Relaxed structures: Nb3WSe8

One point defect at a time was put into a sheet of Nb3WSe8: Se vacancy (site 3 of 4); Nb vacancy (site 1 of 3); W-on-Nb antisite (site 3 of 3). The perfect cell has 36 atoms. Its lattice was held, and the atoms relaxed.

A sheet of Nb3WSe8, relaxed in r2SCAN:
36
Lattice="11.9378 0 0 0 10.32 0 0 0 16.432" pbc="T T F"
Se 8.145 0 6.543
Se 8.145 3.44 6.543
Se 8.145 6.88 6.543
Se 2.06 0 6.56
Se 5.1 1.72 6.593
Se 10.987 1.72 6.564
Se 2.06 3.44 6.56
Se 5.1 5.16 6.593
Se 10.987 5.16 6.564
Se 2.06 6.88 6.56
Se 5.1 8.6 6.593
Se 10.987 8.6 6.564
Nb 0.031 0 8.221
Nb 6.228 0 8.221
Nb 3.065 1.72 8.221
W 9.04 1.72 8.221
Nb 0.031 3.44 8.221
Nb 6.228 3.44 8.221
Nb 3.065 5.16 8.221
W 9.04 5.16 8.221
Nb 0.031 6.88 8.221
Nb 6.228 6.88 8.221
Nb 3.065 8.6 8.221
W 9.04 8.6 8.221
Se 5.1 1.72 9.849
Se 5.1 5.16 9.849
Se 5.1 8.6 9.849
Se 2.06 0 9.881
Se 8.145 0 9.899
Se 10.987 1.72 9.877
Se 2.06 3.44 9.881
Se 8.145 3.44 9.899
Se 10.987 5.16 9.877
Se 2.06 6.88 9.881
Se 8.145 6.88 9.899
Se 10.987 8.6 9.877

A sheet of Nb3WSe8, relaxed in PBEsol:
36
Lattice="11.73 0 0 0 10.1373 0 0 0 16.432" pbc="T T F"
Se 8.003 0 6.534
Se 10.8 1.69 6.528
Se 8.003 3.379 6.534
Se 10.8 5.069 6.528
Se 8.003 6.758 6.534
Se 10.8 8.448 6.528
Se 2.011 0 6.563
Se 5.02 1.69 6.568
Se 2.011 3.379 6.563
Se 5.02 5.069 6.568
Se 2.011 6.758 6.563
Se 5.02 8.448 6.568
Nb 0.004 0 8.221
Nb 6.097 0 8.221
Nb 3.044 1.69 8.221
W 8.9 1.69 8.221
Nb 0.004 3.379 8.221
Nb 6.097 3.379 8.221
Nb 3.044 5.069 8.221
W 8.9 5.069 8.221
Nb 0.004 6.758 8.221
Nb 6.097 6.758 8.221
Nb 3.044 8.448 8.221
W 8.9 8.448 8.221
Se 2.011 0 9.878
Se 8.003 0 9.907
Se 5.02 1.69 9.874
Se 10.8 1.69 9.913
Se 2.011 3.379 9.878
Se 8.003 3.379 9.907
Se 5.02 5.069 9.874
Se 10.8 5.069 9.913
Se 2.011 6.758 9.878
Se 8.003 6.758 9.907
Se 5.02 8.448 9.874
Se 10.8 8.448 9.913

A neutral Se vacancy (site 3 of 4) in a sheet of Nb3WSe8, 36-atom cell, relaxed in r2SCAN:
35
Lattice="11.9378 0 0 0 10.32 0 0 0 16.432" pbc="T T F"
Se 8.156 0 6.514
Se 8.156 3.44 6.514
Se 8.159 6.88 6.533
Se 10.961 1.72 6.554
Se 2.068 3.456 6.567
Se 5.112 5.133 6.573
Se 11 5.154 6.583
Se 2.102 6.88 6.588
Se 5.112 8.627 6.573
Se 11 8.606 6.583
Se 2.068 10.304 6.567
Nb 0.017 0.05 8.238
W 9.017 1.72 8.231
Nb 0.017 3.39 8.238
Nb 6.345 3.624 8.244
W 9.032 5.172 8.219
Nb 0.069 6.88 8.228
Nb 6.239 6.88 8.212
W 9.032 8.588 8.219
Nb 6.345 10.136 8.244
Nb 2.702 1.72 8.314
Nb 3.115 5.153 8.252
Nb 3.115 8.607 8.252
Se 5.043 1.72 9.258
Se 10.943 1.72 9.918
Se 8.172 3.466 9.948
Se 5.136 5.188 9.904
Se 10.983 5.162 9.871
Se 2.085 6.88 9.894
Se 8.155 6.88 9.904
Se 5.136 8.572 9.904
Se 10.983 8.598 9.871
Se 8.172 10.294 9.948
Se 1.994 3.503 9.968
Se 1.994 10.257 9.968

A neutral Se vacancy (site 3 of 4) in a sheet of Nb3WSe8, 36-atom cell, relaxed in PBEsol:
35
Lattice="11.73 0 0 0 10.1373 0 0 0 16.432" pbc="T T F"
Se 8.006 0.004 6.51
Se 10.775 1.69 6.527
Se 8.006 3.375 6.51
Se 8.008 6.758 6.514
Se 2.031 3.388 6.569
Se 5.025 5.041 6.555
Se 10.809 5.062 6.563
Se 2.063 6.758 6.572
Se 5.025 8.475 6.555
Se 10.809 8.454 6.563
Se 2.031 10.129 6.569
Nb 0.018 0.053 8.231
W 8.869 1.69 8.231
Nb 0.018 3.327 8.231
Nb 6.201 3.547 8.247
Nb 3.072 5.058 8.246
W 8.87 5.085 8.213
Nb 0.068 6.758 8.219
Nb 6.106 6.758 8.203
W 8.87 8.431 8.213
Nb 3.072 8.458 8.246
Nb 6.201 9.969 8.247
Nb 2.715 1.69 8.32
Se 4.98 1.69 9.383
Se 10.765 1.69 9.938
Se 8.031 3.405 9.95
Se 5.053 5.101 9.916
Se 10.792 5.072 9.878
Se 2.044 6.758 9.895
Se 8.002 6.758 9.911
Se 5.053 8.416 9.916
Se 10.792 8.444 9.878
Se 8.031 10.111 9.95
Se 1.956 3.438 9.963
Se 1.956 10.078 9.963

A neutral Nb vacancy (site 1 of 3) in a sheet of Nb3WSe8, 36-atom cell, relaxed in r2SCAN:
35
Lattice="11.9378 0 0 0 10.32 0 0 0 16.432" pbc="T T F"
Se 11.031 1.711 6.54
Se 5.056 1.811 6.455
Se 5.12 5.16 6.538
Se 10.954 5.16 6.522
Se 5.056 8.509 6.455
Se 11.031 8.609 6.54
Se 2.123 0 6.616
Se 8.129 0 6.648
Se 8.105 3.402 6.603
Se 2.031 3.453 6.602
Se 2.031 6.867 6.602
Se 8.105 6.918 6.603
Nb 0.047 0 8.221
W 9.123 1.706 8.221
Nb 3.253 1.789 8.221
Nb 6.026 3.38 8.221
Nb 11.933 3.482 8.221
Nb 3.172 5.16 8.221
W 9.069 5.16 8.221
Nb 11.933 6.838 8.221
Nb 6.026 6.94 8.221
Nb 3.253 8.531 8.221
W 9.123 8.614 8.221
Se 2.123 0 9.826
Se 8.129 0 9.794
Se 8.105 3.402 9.838
Se 2.031 3.453 9.84
Se 2.031 6.867 9.84
Se 8.105 6.918 9.838
Se 11.031 1.711 9.902
Se 5.12 5.16 9.904
Se 10.954 5.16 9.919
Se 11.031 8.609 9.902
Se 5.056 1.811 9.986
Se 5.056 8.509 9.986

A neutral Nb vacancy (site 1 of 3) in a sheet of Nb3WSe8, 36-atom cell, relaxed in PBEsol:
35
Lattice="11.73 0 0 0 10.1373 0 0 0 16.432" pbc="T T F"
Se 5.006 1.745 6.455
Se 10.821 1.671 6.522
Se 5.031 5.069 6.526
Se 10.776 5.069 6.517
Se 5.006 8.392 6.455
Se 10.821 8.466 6.522
Se 2.087 0 6.604
Se 2.01 3.38 6.597
Se 7.963 3.353 6.58
Se 2.01 6.758 6.597
Se 7.963 6.785 6.58
Se 7.914 0 6.664
Nb 0.049 0 8.221
Nb 3.2 1.731 8.221
W 8.94 1.691 8.221
Nb 5.945 3.32 8.221
Nb 11.724 3.4 8.221
Nb 3.112 5.069 8.221
W 8.904 5.069 8.221
Nb 11.724 6.737 8.221
Nb 5.945 6.818 8.221
Nb 3.2 8.406 8.221
W 8.94 8.446 8.221
Se 2.087 0 9.838
Se 7.914 0 9.777
Se 2.01 3.38 9.845
Se 2.01 6.758 9.845
Se 10.821 1.671 9.92
Se 7.963 3.353 9.862
Se 5.031 5.069 9.915
Se 10.776 5.069 9.924
Se 7.963 6.785 9.862
Se 10.821 8.466 9.92
Se 5.006 1.745 9.987
Se 5.006 8.392 9.987

A neutral W-on-Nb antisite (site 3 of 3) in a sheet of Nb3WSe8, 36-atom cell, relaxed in r2SCAN:
36
Lattice="11.9378 0 0 0 10.32 0 0 0 16.432" pbc="T T F"
Se 10.996 1.72 6.505
Se 5.112 5.196 6.538
Se 5.112 8.564 6.538
Se 2.083 0.045 6.57
Se 8.096 0.012 6.615
Se 5.046 1.72 6.571
Se 2.083 3.395 6.57
Se 8.096 3.428 6.615
Se 11.023 5.128 6.561
Se 2.079 6.88 6.62
Se 8.165 6.88 6.562
Se 11.023 8.632 6.561
Nb 0.041 0.085 8.221
W 3.092 1.72 8.221
W 9.129 1.72 8.221
Nb 0.041 3.355 8.221
Nb 6.026 3.46 8.221
Nb 3.15 5.061 8.221
W 9.088 5.166 8.221
Nb 6.196 6.88 8.221
Nb 11.924 6.88 8.221
W 9.088 8.594 8.221
Nb 3.15 8.699 8.221
Nb 6.026 10.3 8.221
Se 8.096 0.012 9.826
Se 8.096 3.428 9.826
Se 2.079 6.88 9.822
Se 2.083 0.045 9.871
Se 5.046 1.72 9.87
Se 10.996 1.72 9.936
Se 2.083 3.395 9.871
Se 11.023 5.128 9.88
Se 5.112 5.196 9.903
Se 8.165 6.88 9.879
Se 5.112 8.564 9.903
Se 11.023 8.632 9.88

A neutral W-on-Nb antisite (site 3 of 3) in a sheet of Nb3WSe8, 36-atom cell, relaxed in PBEsol:
36
Lattice="11.73 0 0 0 10.1373 0 0 0 16.432" pbc="T T F"
Se 4.954 1.69 6.538
Se 10.798 1.69 6.501
Se 10.835 5.043 6.541
Se 5.027 5.084 6.537
Se 5.027 8.432 6.537
Se 10.835 8.473 6.541
Se 2.042 0.044 6.561
Se 7.957 0.004 6.59
Se 2.042 3.335 6.561
Se 7.957 3.375 6.59
Se 2.047 6.758 6.605
Se 8.012 6.758 6.562
Nb 5.942 0.017 8.221
Nb 0.045 0.068 8.221
W 3.053 1.69 8.221
W 8.933 1.69 8.221
Nb 0.045 3.311 8.221
Nb 5.942 3.362 8.221
Nb 3.084 4.991 8.221
W 8.944 5.063 8.221
Nb 6.057 6.758 8.221
Nb 11.728 6.758 8.221
Nb 3.084 8.526 8.221
W 8.944 8.454 8.221
Se 2.047 6.758 9.836
Se 2.042 0.044 9.88
Se 7.957 0.004 9.852
Se 4.954 1.69 9.903
Se 10.798 1.69 9.941
Se 2.042 3.335 9.88
Se 7.957 3.375 9.852
Se 10.835 5.043 9.901
Se 5.027 5.084 9.905
Se 8.012 6.758 9.88
Se 5.027 8.432 9.905
Se 10.835 8.473 9.901
